Relaxed structures: CoGe2

Films of CoGe2 with (100) faces were cut to different thicknesses. Each has the bulk's composition, and bare surfaces. The in-plane lattice was held at the bulk's, and all atoms relaxed.

CoGe2 (C2/m), relaxed in r2SCAN+rVV10:
{"group": "C2/m", "cell": {"a": 8.303, "b": 3.378, "c": 6.993, "beta": 120.26}, "sites": [["Co", "4i", 0.1513, 0, 0.1914], ["Ge", "4i", 0.0959, 0.5, 0.8922], ["Ge", "4i", 0.1644, 0, 0.5582]]}

The (100) surface of CoGe2 (C2/m), 3.6 Å film, relaxed in r2SCAN:
6
Lattice="7.0166 0 0 0 3.3944 0 0 0 15.2411" pbc="T T F"
Ge 4.115 0 6.735
Ge 0.618 1.697 6.73
Co 6.323 0 7.609
Co 2.812 1.697 7.632
Ge 1.5 0 8.511
Ge 5.02 1.697 8.506

The (100) surface of CoGe2 (C2/m), 3.6 Å film, relaxed in PBEsol:
6
Lattice="7.012 0 0 0 3.3333 0 0 0 15.2411" pbc="T T F"
Ge 4.134 0 6.695
Ge 0.629 1.667 6.695
Co 6.318 0 7.62
Co 2.811 1.667 7.621
Ge 1.488 0 8.546
Ge 4.995 1.667 8.546

The (100) surface of CoGe2 (C2/m), 7.2 Å film, relaxed in r2SCAN:
12
Lattice="7.0166 0 0 0 3.3944 0 0 0 18.853" pbc="T T F"
Ge 0.96 1.697 6.731
Ge 3.878 0 6.849
Co 6.385 0 7.071
Co 2.828 1.697 8.31
Ge 5.283 1.697 8.264
Ge 0.963 0 8.836
Ge 3.274 0 10.017
Co 1.409 1.697 10.543
Ge 5.971 1.697 10.589
Co 4.869 0 11.782
Ge 0.36 0 12.004
Ge 3.277 1.697 12.122

The (100) surface of CoGe2 (C2/m), 7.2 Å film, relaxed in PBEsol:
12
Lattice="7.012 0 0 0 3.3333 0 0 0 18.853" pbc="T T F"
Ge 1.006 1.667 6.701
Ge 3.828 0 6.761
Co 6.383 0 7.034
Co 2.824 1.667 8.33
Ge 5.264 1.667 8.252
Ge 0.927 0 8.832
Ge 3.307 0 10.021
Co 1.41 1.667 10.523
Ge 5.982 1.667 10.601
Co 4.863 0 11.819
Ge 0.406 0 12.092
Ge 3.229 1.667 12.152

The (100) surface of CoGe2 (C2/m), 10.8 Å film, relaxed in r2SCAN:
18
Lattice="7.0166 0 0 0 3.3944 0 0 0 22.4649" pbc="T T F"
Ge 0.975 1.697 6.71
Ge 3.879 0 6.898
Co 6.387 0 7.072
Co 2.846 1.697 8.343
Ge 5.307 1.697 8.262
Ge 1.021 0 8.792
Ge 3.313 0 10.107
Co 1.42 1.697 10.536
Ge 5.928 1.697 10.609
Ge 0.427 0 11.856
Co 4.936 0 11.929
Ge 3.042 1.697 12.357
Ge 5.334 1.697 13.673
Co 3.51 0 14.121
Ge 1.048 0 14.203
Co 6.985 1.697 15.393
Ge 2.477 1.697 15.567
Ge 5.381 0 15.755

The (100) surface of CoGe2 (C2/m), 10.8 Å film, relaxed in PBEsol:
18
Lattice="7.012 0 0 0 3.3333 0 0 0 22.4649" pbc="T T F"
Ge 3.733 0 6.742
Ge 1.037 1.667 6.657
Co 6.391 0 7.013
Ge 5.237 1.667 8.168
Co 2.819 1.667 8.385
Ge 0.975 0 8.783
Ge 3.333 0 10.097
Co 1.4 1.667 10.541
Ge 5.917 1.667 10.542
Ge 0.434 0 11.923
Co 4.952 0 11.924
Ge 3.019 1.667 12.367
Ge 5.376 1.667 13.682
Co 3.532 0 14.08
Ge 1.114 0 14.297
Co 6.972 1.667 15.452
Ge 2.619 1.667 15.723
Ge 5.315 0 15.808

The (100) surface of CoGe2 (C2/m), 14.4 Å film, relaxed in r2SCAN:
24
Lattice="7.0166 0 0 0 3.3944 0 0 0 26.0767" pbc="T T F"
Ge 0.976 1.697 6.72
Ge 3.891 0 6.904
Co 6.389 0 7.085
Co 2.852 1.697 8.34
Ge 5.313 1.697 8.279
Ge 1.025 0 8.801
Ge 3.328 0 10.105
Co 1.437 1.697 10.541
Ge 5.935 1.697 10.627
Ge 0.449 0 11.854
Co 4.953 0 11.957
Ge 3.091 1.697 12.335
Ge 5.383 1.697 13.742
Co 3.521 0 14.119
Ge 1.008 0 14.222
Ge 2.539 1.697 15.45
Co 0.02 1.697 15.536
Ge 5.146 0 15.972
Ge 0.432 0 17.276
Co 5.622 1.697 17.736
Ge 3.161 1.697 17.798
Co 2.085 0 18.991
Ge 4.583 0 19.172
Ge 0.481 1.697 19.356

The (100) surface of CoGe2 (C2/m), 14.4 Å film, relaxed in PBEsol:
24
Lattice="7.012 0 0 0 3.3333 0 0 0 26.0767" pbc="T T F"
Ge 3.736 0 6.741
Ge 1.029 1.667 6.66
Co 6.387 0 7.019
Ge 5.232 1.667 8.171
Co 2.817 1.667 8.378
Ge 0.972 0 8.78
Ge 3.327 0 10.094
Co 1.401 1.667 10.534
Ge 5.884 1.667 10.543
Ge 0.409 0 11.864
Co 4.939 0 11.951
Ge 3.052 1.667 12.349
Ge 5.417 1.667 13.727
Co 3.529 0 14.126
Ge 1.047 0 14.212
Co 0.056 1.667 15.543
Ge 2.585 1.667 15.534
Ge 5.142 0 15.982
Ge 0.484 0 17.297
Co 5.652 1.667 17.698
Ge 3.237 1.667 17.906
Co 2.082 0 19.058
Ge 4.733 0 19.336
Ge 0.428 1.667 19.417

The (100) surface of CoGe2 (C2/m), 14.4 Å film, relaxed in r2SCAN+rVV10:
24
Lattice="6.9934 0 0 0 3.3784 0 0 0 26.0767" pbc="T T F"
Ge 0.982 1.689 6.724
Ge 3.858 0 6.89
Co 6.367 0 7.085
Ge 5.283 1.689 8.277
Co 2.836 1.689 8.359
Ge 1.013 0 8.808
Ge 3.316 0 10.113
Co 1.426 1.689 10.546
Ge 5.909 1.689 10.62
Ge 0.44 0 11.86
Co 4.935 0 11.959
Ge 3.074 1.689 12.34
Ge 5.372 1.689 13.737
Co 3.511 0 14.118
Ge 1.013 0 14.216
Co 0.026 1.689 15.53
Ge 2.537 1.689 15.456
Ge 5.131 0 15.963
Ge 0.44 0 17.268
Co 5.61 1.689 17.718
Ge 3.164 1.689 17.8
Co 2.079 0 18.992
Ge 4.588 0 19.187
Ge 0.471 1.689 19.353
